Tetragonal HfMoTi2N4 from first principles

This crystal was modelled from HfZrTi2N4 (I-4m2; itself made from HfN by substitution) by replacing Zr by Mo.

We optimised the atoms and lattice with plane-wave PBEsol, keeping the symmetry. For comparison we relaxed it with the machine-learned potential PET-MAD-S 1.6 and r2SCAN.

Computing times, on virtual CPUs of a shared Intel Xeon (Granite Rapids) server
Method | k-points | One run
PBEsol | 12×12×12 | 2.4 min on 1 CPU
r2SCAN | 12×12×12 | 3 min on 1 CPU
PET-MAD-S 1.6 | n/a | under 1 s on 1 CPU
One run is the wall time to compute the 8-atom cell from scratch, at fixed geometry with those k-points, plus any analysis of its bands, orbitals and charges, which differs between methods.

A machine-learned potential finds that this structure, once disturbed, distorts and gains at least 16 meV per atom. The density of states is a broadened average over interpolated bands, and can be 20% or more from the value at the Fermi level itself.

Method | Formation energy (eV/atom) | Volume per atom (Å³) | Density of states at E_F (states/eV per atom) | Highest phonon at Γ (cm⁻¹)
PBEsol | −1.492 | 10.00 | 0.55 | 600
PET-MAD-S 1.6 | −1.528 | 10.19 | n/a | 568
r2SCAN | −1.488 | 10.21 | 0.57 | 585

It has no band gap in PBEsol, and the states at the Fermi level are mainly Ti d and Mo d.

At 0 K, PBEsol finds it unstable, with imaginary vibration at the zone centre (down to 91i cm⁻¹).

data_HfMoTi2N4
_symmetry_space_group_name_H-M 'I-4m2'
_symmetry_Int_Tables_number 119
_cell_length_a 4.319
_cell_length_b 4.319
_cell_length_c 8.578
_cell_angle_alpha 90
_cell_angle_beta 90
_cell_angle_gamma 90
loop_
_atom_site_label
_atom_site_fract_x
_atom_site_fract_y
_atom_site_fract_z
N1 0 0 0.2443
N2 0 0.5 0.0064
Ti1 0 0 0
Ti2 0 0.5 0.25
Mo1 0.5 0 0.25
Hf1 0 0 0.5